Relaxed structures: InGa7Se4S4

A uniaxial stress strained InGa7Se4S4 along [010]. Positive strain is tensile. Indices refer to the conventional cell of the ordered crystal (Cm). The atoms and the rest of the lattice relaxed, so that the only stress is the imposed one.

InGa7Se4S4 (Cm), -2% uniaxial strain along [010], relaxed in PBE+D3(BJ) (VASP) (doubtful):
{"group": "Cm", "cell": {"a": 32.475, "b": 3.633, "c": 6.459, "beta": 101.44}, "sites": [["Ga", "2a", 0.0822, 0, 0.4173], ["Ga", "2a", 0.089, 0.5, 0.9304], ["Ga", "2a", 0.1668, 0.5, 0.0065], ["Ga", "2a", 0.335, 0.5, 0.4972], ["Ga", "2a", 0.3354, 0, 0.0006], ["Ga", "2a", 0.4119, 0.5, 0.5693], ["Ga", "2a", 0.4124, 0, 0.0798], ["In", "2a", 0.1634, 0, 0.4966], ["S", "2a", 0.1997, 0, 0.8786], ["S", "2a", 0.302, 0.5, 0.1333], ["S", "2a", 0.3028, 0, 0.6367], ["S", "2a", 0.4456, 0.5, 0.278], ["Se", "2a", 0.0455, 0.5, 0.2064], ["Se", "2a", 0.049, 0, 0.7248], ["Se", "2a", 0.2093, 0.5, 0.3634], ["Se", "2a", 0.45, 0, 0.7811]]}

InGa7Se4S4 (Cm), -1% uniaxial strain along [010], relaxed in PBE+D3(BJ) (VASP) (doubtful):
{"group": "Cm", "cell": {"a": 32.412, "b": 3.67, "c": 6.444, "beta": 101.43}, "sites": [["Ga", "2a", 0.0876, 0.5, 0.9202], ["Ga", "2a", 0.088, 0, 0.4307], ["Ga", "2a", 0.1647, 0.5, 0.9999], ["Ga", "2a", 0.165, 0, 0.5032], ["Ga", "2a", 0.3332, 0, 0.9933], ["Ga", "2a", 0.4111, 0, 0.0696], ["Ga", "2a", 0.4178, 0.5, 0.5828], ["In", "2a", 0.3365, 0.5, 0.5032], ["S", "2a", 0.0545, 0, 0.7235], ["S", "2a", 0.1972, 0.5, 0.3646], ["S", "2a", 0.1979, 0, 0.8679], ["S", "2a", 0.3004, 0.5, 0.1198], ["Se", "2a", 0.05, 0.5, 0.2203], ["Se", "2a", 0.2907, 0, 0.6351], ["Se", "2a", 0.4509, 0.5, 0.2738], ["Se", "2a", 0.4545, 0, 0.792]]}

InGa7Se4S4 (Cm), +1% uniaxial strain along [010], relaxed in PBE+D3(BJ) (VASP):
{"group": "Cm", "cell": {"a": 32.296, "b": 3.744, "c": 6.413, "beta": 101.4}, "sites": [["Ga", "2a", 0.0821, 0, 0.4168], ["Ga", "2a", 0.0886, 0.5, 0.9301], ["Ga", "2a", 0.1669, 0.5, 0.007], ["Ga", "2a", 0.3349, 0.5, 0.4961], ["Ga", "2a", 0.3351, 0, 0.9993], ["Ga", "2a", 0.4122, 0.5, 0.5696], ["Ga", "2a", 0.4126, 0, 0.0799], ["In", "2a", 0.1638, 0, 0.497], ["S", "2a", 0.1994, 0, 0.8832], ["S", "2a", 0.3023, 0.5, 0.1296], ["S", "2a", 0.303, 0, 0.6329], ["S", "2a", 0.4453, 0.5, 0.2738], ["Se", "2a", 0.0456, 0.5, 0.2111], ["Se", "2a", 0.0492, 0, 0.7288], ["Se", "2a", 0.2092, 0.5, 0.3677], ["Se", "2a", 0.4499, 0, 0.7771]]}

InGa7Se4S4 (Cm), +2% uniaxial strain along [010], relaxed in PBE+D3(BJ) (VASP):
{"group": "Cm", "cell": {"a": 32.224, "b": 3.781, "c": 6.397, "beta": 101.39}, "sites": [["Ga", "2a", 0.0874, 0.5, 0.9201], ["Ga", "2a", 0.0877, 0, 0.4303], ["Ga", "2a", 0.165, 0.5, 0.0012], ["Ga", "2a", 0.1652, 0, 0.5043], ["Ga", "2a", 0.3331, 0, 0.9929], ["Ga", "2a", 0.4115, 0, 0.0699], ["Ga", "2a", 0.418, 0.5, 0.5833], ["In", "2a", 0.336, 0.5, 0.5028], ["S", "2a", 0.0547, 0, 0.7275], ["S", "2a", 0.1969, 0.5, 0.3684], ["S", "2a", 0.1977, 0, 0.8716], ["S", "2a", 0.3007, 0.5, 0.1152], ["Se", "2a", 0.0501, 0.5, 0.2243], ["Se", "2a", 0.2909, 0, 0.6309], ["Se", "2a", 0.4507, 0.5, 0.2699], ["Se", "2a", 0.4544, 0, 0.7874]]}

InGa7Se4S4 (Cm), +2% uniaxial strain along [010], other dimensions held, relaxed in PBE+D3(BJ) (VASP):
{"group": "Cm", "cell": {"a": 32.36, "b": 3.781, "c": 6.428, "beta": 101.41}, "sites": [["Ga", "2a", 0.0874, 0.5, 0.9202], ["Ga", "2a", 0.0877, 0, 0.4304], ["Ga", "2a", 0.1649, 0.5, 0.0009], ["Ga", "2a", 0.165, 0, 0.5039], ["Ga", "2a", 0.3334, 0, 0.9932], ["Ga", "2a", 0.4115, 0, 0.0701], ["Ga", "2a", 0.4178, 0.5, 0.5831], ["In", "2a", 0.3361, 0.5, 0.5027], ["S", "2a", 0.055, 0, 0.7273], ["S", "2a", 0.1966, 0.5, 0.3675], ["S", "2a", 0.1973, 0, 0.8706], ["S", "2a", 0.3011, 0.5, 0.116], ["Se", "2a", 0.0505, 0.5, 0.2239], ["Se", "2a", 0.2913, 0, 0.6323], ["Se", "2a", 0.4504, 0.5, 0.2705], ["Se", "2a", 0.4541, 0, 0.7875]]}
